Relaxed structures: GaBN2

Biaxial strain was applied to GaBN2 in the (0001) plane. Positive strain is tensile. Indices refer to the conventional cell of the ordered crystal (P3m1). The atoms and the rest of the lattice relaxed, so that the only stress is the imposed one.

GaBN2 (P3m1), -0.8% biaxial strain in the (0001) plane, relaxed in r2SCAN (VASP):
{"group": "P3m1", "cell": {"a": 2.863, "c": 14.406}, "sites": [["B", "1a", 0, 0, 0.843], ["B", "1c", "2/3", "1/3", 0.3207], ["B", "1c", "2/3", "1/3", 0.9876], ["Ga", "1a", 0, 0, 0.1583], ["Ga", "1a", 0, 0, 0.4914], ["Ga", "1c", "2/3", "1/3", 0.681], ["N", "1a", 0, 0, 0.0244], ["N", "1a", 0, 0, 0.3574], ["N", "1a", 0, 0, 0.7388], ["N", "1c", "2/3", "1/3", 0.2163], ["N", "1c", "2/3", "1/3", 0.55], ["N", "1c", "2/3", "1/3", 0.8811]]}

GaBN2 (P3m1), -0.8% biaxial strain in the (0001) plane, relaxed in PBEsol (VASP):
{"group": "P3m1", "cell": {"a": 2.85, "c": 14.396}, "sites": [["B", "1a", 0, 0, 0.8435], ["B", "1c", "2/3", "1/3", 0.3211], ["B", "1c", "2/3", "1/3", 0.9879], ["Ga", "1a", 0, 0, 0.1579], ["Ga", "1a", 0, 0, 0.4912], ["Ga", "1c", "2/3", "1/3", 0.6808], ["N", "1a", 0, 0, 0.024], ["N", "1a", 0, 0, 0.3572], ["N", "1a", 0, 0, 0.7391], ["N", "1c", "2/3", "1/3", 0.2164], ["N", "1c", "2/3", "1/3", 0.55], ["N", "1c", "2/3", "1/3", 0.881]]}

GaBN2 (P3m1), +0.8% biaxial strain in the (0001) plane, relaxed in r2SCAN (VASP):
{"group": "P3m1", "cell": {"a": 2.909, "c": 14.337}, "sites": [["B", "1a", 0, 0, 0.8426], ["B", "1c", "2/3", "1/3", 0.3207], ["B", "1c", "2/3", "1/3", 0.9876], ["Ga", "1a", 0, 0, 0.1592], ["Ga", "1a", 0, 0, 0.4924], ["Ga", "1c", "2/3", "1/3", 0.6815], ["N", "1a", 0, 0, 0.0246], ["N", "1a", 0, 0, 0.3576], ["N", "1a", 0, 0, 0.7379], ["N", "1c", "2/3", "1/3", 0.2158], ["N", "1c", "2/3", "1/3", 0.5494], ["N", "1c", "2/3", "1/3", 0.8808]]}

GaBN2 (P3m1), +0.8% biaxial strain in the (0001) plane, relaxed in PBEsol (VASP):
{"group": "P3m1", "cell": {"a": 2.896, "c": 14.325}, "sites": [["B", "1a", 0, 0, 0.8431], ["B", "1c", "2/3", "1/3", 0.3211], ["B", "1c", "2/3", "1/3", 0.988], ["Ga", "1a", 0, 0, 0.1589], ["Ga", "1a", 0, 0, 0.4921], ["Ga", "1c", "2/3", "1/3", 0.6813], ["N", "1a", 0, 0, 0.0242], ["N", "1a", 0, 0, 0.3573], ["N", "1a", 0, 0, 0.7381], ["N", "1c", "2/3", "1/3", 0.2158], ["N", "1c", "2/3", "1/3", 0.5494], ["N", "1c", "2/3", "1/3", 0.8807]]}

GaBN2 (P3m1), +1.6% biaxial strain in the (0001) plane, relaxed in r2SCAN (VASP):
{"group": "P3m1", "cell": {"a": 2.932, "c": 14.302}, "sites": [["B", "1a", 0, 0, 0.8423], ["B", "1c", "2/3", "1/3", 0.3206], ["B", "1c", "2/3", "1/3", 0.9876], ["Ga", "1a", 0, 0, 0.1597], ["Ga", "1a", 0, 0, 0.4928], ["Ga", "1c", "2/3", "1/3", 0.6817], ["N", "1a", 0, 0, 0.0247], ["N", "1a", 0, 0, 0.3577], ["N", "1a", 0, 0, 0.7374], ["N", "1c", "2/3", "1/3", 0.2155], ["N", "1c", "2/3", "1/3", 0.5492], ["N", "1c", "2/3", "1/3", 0.8806]]}

GaBN2 (P3m1), +1.6% biaxial strain in the (0001) plane, relaxed in PBEsol (VASP):
{"group": "P3m1", "cell": {"a": 2.919, "c": 14.29}, "sites": [["B", "1a", 0, 0, 0.8429], ["B", "1c", "2/3", "1/3", 0.3211], ["B", "1c", "2/3", "1/3", 0.988], ["Ga", "1a", 0, 0, 0.1594], ["Ga", "1a", 0, 0, 0.4926], ["Ga", "1c", "2/3", "1/3", 0.6816], ["N", "1a", 0, 0, 0.0243], ["N", "1a", 0, 0, 0.3574], ["N", "1a", 0, 0, 0.7376], ["N", "1c", "2/3", "1/3", 0.2156], ["N", "1c", "2/3", "1/3", 0.5491], ["N", "1c", "2/3", "1/3", 0.8806]]}

GaBN2 (P3m1), +1.6% biaxial strain in the (0001) plane, other dimensions held, relaxed in r2SCAN (VASP):
{"group": "P3m1", "cell": {"a": 2.932, "c": 14.371}, "sites": [["B", "1a", 0, 0, 0.8423], ["B", "1c", "2/3", "1/3", 0.3205], ["B", "1c", "2/3", "1/3", 0.9875], ["Ga", "1a", 0, 0, 0.1596], ["Ga", "1a", 0, 0, 0.4928], ["Ga", "1c", "2/3", "1/3", 0.6817], ["N", "1a", 0, 0, 0.0247], ["N", "1a", 0, 0, 0.3578], ["N", "1a", 0, 0, 0.7376], ["N", "1c", "2/3", "1/3", 0.2156], ["N", "1c", "2/3", "1/3", 0.5493], ["N", "1c", "2/3", "1/3", 0.8807]]}

GaBN2 (P3m1), +1.6% biaxial strain in the (0001) plane, other dimensions held, relaxed in PBEsol (VASP):
{"group": "P3m1", "cell": {"a": 2.919, "c": 14.361}, "sites": [["B", "1a", 0, 0, 0.8428], ["B", "1c", "2/3", "1/3", 0.321], ["B", "1c", "2/3", "1/3", 0.9878], ["Ga", "1a", 0, 0, 0.1593], ["Ga", "1a", 0, 0, 0.4925], ["Ga", "1c", "2/3", "1/3", 0.6815], ["N", "1a", 0, 0, 0.0243], ["N", "1a", 0, 0, 0.3574], ["N", "1a", 0, 0, 0.7378], ["N", "1c", "2/3", "1/3", 0.2157], ["N", "1c", "2/3", "1/3", 0.5493], ["N", "1c", "2/3", "1/3", 0.8806]]}
